Relaxed structures: InBNP

The amount of Sn in InBNP was varied, by putting it in place of one P atom in cells of 36 and 16 atoms. In each cell the atoms and the lattice relaxed.

Sn substituting for P in InBNP (P3m1), 11.1% Sn, spin-polarized, relaxed in PBEsol (VASP):
{"group": "R3m", "cell": {"a": 10.076, "c": 17.219}, "sites": [["B", "9b", 0.0923, 0.5461, 0.4808], ["B", "9b", 0.1074, 0.5537, 0.8211], ["B", "9b", 0.1099, 0.5549, 0.1509], ["In", "3a", 0, 0, 0.0192], ["In", "3a", 0, 0, 0.3432], ["In", "3a", 0, 0, 0.6754], ["In", "18c", 0.0009, 0.3371, 0.6735], ["N", "9b", 0.1063, 0.5532, 0.3925], ["N", "9b", 0.1066, 0.5533, 0.733], ["N", "9b", 0.1094, 0.5547, 0.0618], ["P", "3a", 0, 0, 0.1967], ["P", "3a", 0, 0, 0.5271], ["P", "18c", 0.0003, 0.332, 0.1934], ["Sn", "3a", 0, 0, 0.8665]]}

Sn substituting for P in InBNP (P3m1), 25% Sn, relaxed in PBEsol (VASP):
16
Lattice="-3.3622 0.0133 5.8312 3.3622 0.0133 5.8312 3.3622 5.903 0.0136" pbc="T T T"
In 1.708 2.949 0.106
In 3.362 5.875 0.332
B 1.589 1.091 2.619
B 3.362 3.896 2.669
P 0 0.028 3.405
P 1.647 2.951 3.371
In 1.654 2.963 5.937
In 0 0.028 5.997
N 3.362 3.922 6.849
N -1.678 1.049 6.952
N 1.678 1.049 6.952
N 0 3.903 6.988
B 3.362 3.834 8.375
B 1.773 1.104 8.45
P 1.715 2.964 9.203
Sn 3.362 5.882 9.363
